Relaxed structures: Si2CGe

One point defect at a time was put into Si2CGe: Si vacancy (site 5 of 6); Ge vacancy (site 2 of 3); Ge vacancy (site 3 of 3). The perfect cell has 48 atoms. Its lattice was held, and the atoms relaxed.

Si2CGe (Pmm2), relaxed in r2SCAN:
{"group": "Pmm2", "cell": {"a": 3.467, "b": 3.477, "c": 15.006}, "sites": [["C", "1b", 0, 0.5, 0.3445], ["C", "1b", 0, 0.5, 0.6803], ["C", "1c", 0.5, 0, 0.8089], ["Ge", "1b", 0, 0.5, 0.9777], ["Ge", "1c", 0.5, 0, 0.1763], ["Ge", "1c", 0.5, 0, 0.512], ["Si", "1a", 0, 0, 0.2776], ["Si", "1a", 0, 0, 0.6124], ["Si", "1a", 0, 0, 0.8768], ["Si", "1d", 0.5, 0.5, 0.0771], ["Si", "1d", 0.5, 0.5, 0.412], ["Si", "1d", 0.5, 0.5, 0.7444]]}

Si2CGe (Pmm2), relaxed in PBEsol:
{"group": "Pmm2", "cell": {"a": 3.434, "b": 3.452, "c": 15.119}, "sites": [["C", "1a", 0, 0, 0.3452], ["C", "1a", 0, 0, 0.6802], ["C", "1d", 0.5, 0.5, 0.8083], ["Ge", "1a", 0, 0, 0.9768], ["Ge", "1d", 0.5, 0.5, 0.177], ["Ge", "1d", 0.5, 0.5, 0.5123], ["Si", "1b", 0, 0.5, 0.281], ["Si", "1b", 0, 0.5, 0.6138], ["Si", "1b", 0, 0.5, 0.8742], ["Si", "1c", 0.5, 0, 0.0766], ["Si", "1c", 0.5, 0, 0.4112], ["Si", "1c", 0.5, 0, 0.7434]]}

A neutral Si vacancy (site 5 of 6) in Si2CGe (Pmm2), 48-atom cell, relaxed in r2SCAN:
47
Lattice="0 -6.9545 0 6.9344 -3.4773 0 0 3.4773 15.0059" pbc="T T T"
Si 1.206 -6.925 1.12
Si 5.732 -3.448 1.12
Si 5.065 -6.931 1.169
Si 1.873 -3.454 1.169
Ge 5.209 -8.706 2.648
Ge 1.729 -5.229 2.648
Ge 5.213 -5.149 2.643
Ge 1.725 -1.672 2.643
Si 3.47 -5.187 4.171
Si 0.002 -5.147 4.197
Si 0.002 -1.744 4.196
Si 3.468 -1.71 4.171
C 3.492 -6.924 5.18
C 0.002 -3.444 5.221
C 3.445 -3.447 5.18
C 0.002 0.032 5.176
Si 5.206 -6.922 6.216
Si 1.732 -3.445 6.216
Si 5.203 -3.445 6.193
Si 1.735 0.032 6.193
Ge 1.736 -5.187 7.704
Ge 5.202 -5.178 7.709
Ge 1.736 -1.701 7.709
Ge 5.202 -1.71 7.704
Si 3.466 -5.177 9.215
Si 0.002 -1.697 9.229
Si 3.472 -1.7 9.215
Si 0.002 1.771 9.22
C 0.002 -3.448 10.241
C 3.48 -3.437 10.217
C 0.002 0.047 10.239
C 3.458 0.04 10.217
Si 5.171 -6.927 11.19
Si 1.767 -3.45 11.19
Si 5.219 -3.427 11.213
Si 1.719 0.05 11.213
C 5.127 -1.701 12.145
C 1.811 1.777 12.145
C 5.207 -5.175 12.164
C 1.731 -1.698 12.164
Si 3.494 -5.178 13.167
Si 0.002 -1.923 13.19
Si 3.444 -1.701 13.167
Ge 0.002 2.103 13.311
Ge 3.179 -3.442 14.737
Ge 0.002 -0.021 14.706
Ge 3.758 0.035 14.737

A neutral Si vacancy (site 5 of 6) in Si2CGe (Pmm2), 48-atom cell, relaxed in PBEsol:
47
Lattice="0 -6.9033 0 6.8676 -3.4516 0 0 3.4516 15.1195" pbc="T T T"
Si 1.181 -6.869 1.061
Si 5.69 -3.417 1.061
Si 5.009 -6.881 1.177
Si 1.862 -3.429 1.177
Ge 5.156 -5.082 2.642
Ge 1.715 -1.63 2.642
Ge 5.149 -8.669 2.652
Ge 1.722 -5.217 2.652
Si 0.002 -5.118 4.236
Si 3.44 -5.149 4.221
Si 0.002 -1.721 4.235
Si 3.431 -1.697 4.221
C 3.461 -6.874 5.221
C 3.41 -3.422 5.221
C 0.002 0.032 5.213
C 0.002 -3.418 5.252
Si 5.159 -6.87 6.244
Si 1.712 -3.419 6.244
Si 5.151 -3.42 6.219
Si 1.72 0.031 6.219
Ge 1.719 -5.149 7.764
Ge 5.151 -5.14 7.771
Ge 1.72 -1.688 7.771
Ge 5.152 -1.697 7.764
Si 3.431 -5.138 9.321
Si 0.002 -1.684 9.332
Si 3.44 -1.687 9.321
Si 0.002 1.758 9.323
C 0.002 -3.422 10.328
C 3.448 -3.411 10.308
C 0.002 0.046 10.324
C 3.423 0.04 10.308
Si 5.127 -6.875 11.287
Si 1.744 -3.423 11.287
Si 5.173 -3.404 11.312
Si 1.698 0.048 11.312
C 5.087 -1.686 12.244
C 1.784 1.766 12.244
C 5.164 -5.139 12.26
C 1.707 -1.687 12.26
Si 3.461 -5.139 13.248
Si 3.41 -1.688 13.248
Si 0.002 -1.939 13.313
Ge 0.002 2.107 13.444
Ge 3.153 -3.415 14.832
Ge 0.002 -0.032 14.811
Ge 3.718 0.036 14.832

A neutral Ge vacancy (site 2 of 3) in Si2CGe (Pmm2), 48-atom cell, relaxed in r2SCAN:
{"group": "Fmm2", "cell": {"a": 6.955, "b": 13.869, "c": 30.012}, "sites": [["C", "4a", 0, 0, 0.4707], ["C", "4a", 0, 0, 0.9713], ["C", "8c", 0, 0.249, 0.9702], ["C", "16e", 0.2468, 0.1222, 0.7036], ["C", "16e", 0.2497, 0.1258, 0.535], ["Ge", "4a", 0, 0, 0.1196], ["Ge", "4a", 0, 0, 0.6172], ["Ge", "4a", 0, 0, 0.7915], ["Ge", "8c", 0, 0.2301, 0.2857], ["Ge", "8c", 0, 0.2499, 0.6203], ["Ge", "16e", 0.2489, 0.1196, 0.8848], ["Si", "8b", 0.25, 0.25, 0.0025], ["Si", "8b", 0.25, 0.25, 0.1711], ["Si", "8b", 0.25, 0.25, 0.3367], ["Si", "8c", 0, 0.0948, 0.2355], ["Si", "8c", 0, 0.1227, 0.9367], ["Si", "8c", 0, 0.1256, 0.0693], ["Si", "8c", 0, 0.1266, 0.4364], ["Si", "8c", 0, 0.1266, 0.5688], ["Si", "8c", 0, 0.1275, 0.7381], ["Si", "8d", 0.1895, 0, 0.3317], ["Si", "8d", 0.2433, 0, 0.6686], ["Si", "8d", 0.249, 0, 0.5032]]}

A neutral Ge vacancy (site 2 of 3) in Si2CGe (Pmm2), 48-atom cell, relaxed in PBEsol:
{"group": "Fmm2", "cell": {"a": 6.903, "b": 13.735, "c": 30.239}, "sites": [["C", "4a", 0, 0, 0.4709], ["C", "4a", 0, 0, 0.9717], ["C", "8c", 0, 0.2489, 0.97], ["C", "16e", 0.247, 0.1225, 0.7039], ["C", "16e", 0.2497, 0.126, 0.5349], ["Ge", "4a", 0, 0, 0.1196], ["Ge", "4a", 0, 0, 0.6173], ["Ge", "4a", 0, 0, 0.7916], ["Ge", "8c", 0, 0.2282, 0.2859], ["Ge", "8c", 0, 0.2499, 0.6205], ["Ge", "16e", 0.2482, 0.117, 0.8846], ["Si", "8b", 0.25, 0.25, 0.0024], ["Si", "8b", 0.25, 0.25, 0.172], ["Si", "8b", 0.25, 0.25, 0.3373], ["Si", "8c", 0, 0.0931, 0.2354], ["Si", "8c", 0, 0.1221, 0.9372], ["Si", "8c", 0, 0.1258, 0.0687], ["Si", "8c", 0, 0.126, 0.4367], ["Si", "8c", 0, 0.127, 0.5682], ["Si", "8c", 0, 0.1282, 0.7379], ["Si", "8d", 0.1832, 0, 0.3296], ["Si", "8d", 0.2437, 0, 0.6693], ["Si", "8d", 0.2489, 0, 0.5033]]}

A neutral Ge vacancy (site 3 of 3) in Si2CGe (Pmm2), 48-atom cell, relaxed in r2SCAN:
{"group": "Fmm2", "cell": {"a": 6.955, "b": 13.869, "c": 30.012}, "sites": [["C", "4a", 0, 0, 0.4691], ["C", "4a", 0, 0, 0.9705], ["C", "8c", 0, 0.2496, 0.4713], ["C", "16e", 0.2481, 0.1224, 0.535], ["C", "16e", 0.249, 0.1263, 0.2027], ["Ge", "4a", 0, 0, 0.2864], ["Ge", "4a", 0, 0, 0.6218], ["Ge", "4a", 0, 0, 0.7864], ["Ge", "8c", 0, 0.2321, 0.1177], ["Ge", "8c", 0, 0.2479, 0.787], ["Ge", "16e", 0.2496, 0.1252, 0.8862], ["Si", "8b", 0.25, 0.25, 0.0042], ["Si", "8b", 0.25, 0.25, 0.1686], ["Si", "8b", 0.25, 0.25, 0.3365], ["Si", "8c", 0, 0.0951, 0.0679], ["Si", "8c", 0, 0.1241, 0.735], ["Si", "8c", 0, 0.1253, 0.9373], ["Si", "8c", 0, 0.1257, 0.4367], ["Si", "8c", 0, 0.1273, 0.2363], ["Si", "8c", 0, 0.1288, 0.5697], ["Si", "8d", 0.2093, 0, 0.1691], ["Si", "8d", 0.2443, 0, 0.502], ["Si", "8d", 0.2499, 0, 0.8364]]}

A neutral Ge vacancy (site 3 of 3) in Si2CGe (Pmm2), 48-atom cell, relaxed in PBEsol:
{"group": "Fmm2", "cell": {"a": 6.903, "b": 13.735, "c": 30.239}, "sites": [["C", "4a", 0, 0, 0.4696], ["C", "4a", 0, 0, 0.9709], ["C", "8c", 0, 0.2495, 0.4721], ["C", "16e", 0.248, 0.1257, 0.2018], ["C", "16e", 0.2486, 0.1224, 0.5355], ["Ge", "4a", 0, 0, 0.2868], ["Ge", "4a", 0, 0, 0.6228], ["Ge", "4a", 0, 0, 0.7861], ["Ge", "8c", 0, 0.2313, 0.1172], ["Ge", "8c", 0, 0.2472, 0.7861], ["Ge", "16e", 0.2494, 0.1258, 0.8868], ["Si", "8b", 0.25, 0.25, 0.0052], ["Si", "8b", 0.25, 0.25, 0.1687], ["Si", "8b", 0.25, 0.25, 0.3361], ["Si", "8c", 0, 0.093, 0.0683], ["Si", "8c", 0, 0.1233, 0.7324], ["Si", "8c", 0, 0.1258, 0.9387], ["Si", "8c", 0, 0.1259, 0.2345], ["Si", "8c", 0, 0.126, 0.4382], ["Si", "8c", 0, 0.128, 0.5696], ["Si", "8d", 0.1992, 0, 0.1675], ["Si", "8d", 0.2453, 0, 0.5027], ["Si", "8d", 0.249, 0, 0.8368]]}
